Crystal record: La4Al2O (I4/mmm)

This crystal was modelled from La4Ga2O (I4/mmm) by replacing Ga by Al.

PBEsol: plane-wave DFT, gave the structure
HSE06: hybrid DFT, relaxed for itself

Computing times, on virtual CPUs of a shared AMD EPYC server
Method | k-points | One run
PBEsol | 8×8×8 | 41 s on 1 CPU
r2SCAN | 8×8×8 | 71 s on 1 CPU
HSE06 | 7×7×7 | 49 s on 8 CPUs
HSE03 | 7×7×7 | 38 s on 8 CPUs
One run is the wall time to compute the 7-atom cell from scratch, at fixed geometry with those k-points, plus any analysis of its bands, orbitals and charges, which differs between methods.

The resistivity is only the part that phonons cause in a perfect, ordered crystal, by the Boltzmann equation with harmonic phonons and no thermal expansion. In tests, half of 74 compounds measured 1.1 to 2 times r2SCAN's value, or 1.2 to 2.1 times PBEsol's, in part from their defects. A quarter measured more, carbides often several times as much, and a few about a third less than was computed. Oxides are less sure: in IrO₂, both functionals give only about a quarter of a clean crystal's value. With a mean free path under about 3 nm a real metal's resistivity begins to saturate. That is left out, and may be why PBEsol puts titanium's and vanadium's about 25% high. The mean over directions is the inverse of the mean conductivity, and is near a polycrystal's value. HSE06 tends to make a metal's bands too wide and its moments too large, so a GGA is often nearer to measurement.

The crystal is tetragonal (I4/mmm). Its primitive cell in POSCAR format:
La4Al2O
1.0
0 -4.8612 0
-4.8612 0 0
2.4306 -2.4306 -8.1004
O Al La
1 2 4
Direct
0 0 0
0.3657 0.6343 0.2687
0.6343 0.3657 0.7313
0.5 0 0
0 0.5 0
0.1711 0.8289 0.6579
0.8289 0.1711 0.3421

Formation energy (eV/atom): PBEsol gives −0.930, HSE06 gives −1.028
Volume per atom (Å³): PBEsol gives 27.35, HSE06 gives 28.84
Resistivity from phonons at 300 K (mean over directions), in μΩ cm: PBEsol gives 127
Bulk modulus (GPa): PBEsol gives 56, HSE06 gives 56

It has no band gap in PBEsol, and the states at the Fermi level are mainly La d. It has none in HSE06 or HSE03 either.

At 0 K, PBEsol finds no imaginary vibration in a supercell of 189 atoms, though the machine-learned potential SevenNet-0 finds it unstable, with imaginary vibration at the zone centre (down to 84i cm⁻¹).